Relaxed structures: Zr6GaBi

In Zr6GaBi, one Ga atom in 4 was replaced by Ge or Hg. All runs used one cell of 32 atoms, in which the atoms and the lattice relaxed.

Zr6GaBi (Pm-3), relaxed in r2SCAN:
{"group": "Pm-3", "cell": {"a": 5.6}, "sites": [["Bi", "1b", 0.5, 0.5, 0.5], ["Ga", "1a", 0, 0, 0], ["Zr", "6g", 0, 0.2428, 0.5]]}

Zr6GaBi (Pm-3), relaxed in PBEsol:
{"group": "Pm-3", "cell": {"a": 5.533}, "sites": [["Bi", "1b", 0.5, 0.5, 0.5], ["Ga", "1a", 0, 0, 0], ["Zr", "6g", 0, 0.2425, 0.5]]}

Zr6GaBi (Pm-3), relaxed in HSE06:
{"group": "Pm-3", "cell": {"a": 5.59}, "sites": [["Bi", "1b", 0.5, 0.5, 0.5], ["Ga", "1a", 0, 0, 0], ["Zr", "6g", 0, 0.2432, 0.5]]}

Ge substituting for Ga in Zr6GaBi (Pm-3), 1 in 4, relaxed in r2SCAN:
{"group": "Im-3", "cell": {"a": 11.192}, "sites": [["Bi", "8c", 0.25, 0.25, 0.25], ["Ga", "6b", 0, 0, 0.5], ["Ge", "2a", 0, 0, 0], ["Zr", "24g", 0, 0.1219, 0.2475], ["Zr", "24g", 0, 0.3788, 0.2502]]}

Ge substituting for Ga in Zr6GaBi (Pm-3), 1 in 4, relaxed in PBEsol:
{"group": "Im-3", "cell": {"a": 11.06}, "sites": [["Bi", "8c", 0.25, 0.25, 0.25], ["Ga", "6b", 0, 0, 0.5], ["Ge", "2a", 0, 0, 0], ["Zr", "24g", 0, 0.1215, 0.2478], ["Zr", "24g", 0, 0.3788, 0.2505]]}

Ge substituting for Ga in Zr6GaBi (Pm-3), 1 in 4, relaxed in HSE06:
{"group": "Im-3", "cell": {"a": 11.169}, "sites": [["Bi", "8c", 0.25, 0.25, 0.25], ["Ga", "6b", 0, 0, 0.5], ["Ge", "2a", 0, 0, 0], ["Zr", "24g", 0, 0.1225, 0.2457], ["Zr", "24g", 0, 0.3791, 0.2501]]}

Hg substituting for Ga in Zr6GaBi (Pm-3), 1 in 4, relaxed in r2SCAN:
{"group": "Im-3", "cell": {"a": 11.222}, "sites": [["Bi", "8c", 0.25, 0.25, 0.25], ["Ga", "6b", 0, 0, 0.5], ["Hg", "2a", 0, 0, 0], ["Zr", "24g", 0, 0.1214, 0.2555], ["Zr", "24g", 0, 0.3781, 0.2488]]}

Hg substituting for Ga in Zr6GaBi (Pm-3), 1 in 4, relaxed in PBEsol:
{"group": "Im-3", "cell": {"a": 11.089}, "sites": [["Bi", "8c", 0.25, 0.25, 0.25], ["Ga", "6b", 0, 0, 0.5], ["Hg", "2a", 0, 0, 0], ["Zr", "24g", 0, 0.1216, 0.2547], ["Zr", "24g", 0, 0.3786, 0.2485]]}

Hg substituting for Ga in Zr6GaBi (Pm-3), 1 in 4, relaxed in HSE06:
{"group": "Im-3", "cell": {"a": 11.204}, "sites": [["Bi", "8c", 0.25, 0.25, 0.25], ["Ga", "6b", 0, 0, 0.5], ["Hg", "2a", 0, 0, 0], ["Zr", "24g", 0, 0.121, 0.2569], ["Zr", "24g", 0, 0.3775, 0.2488]]}
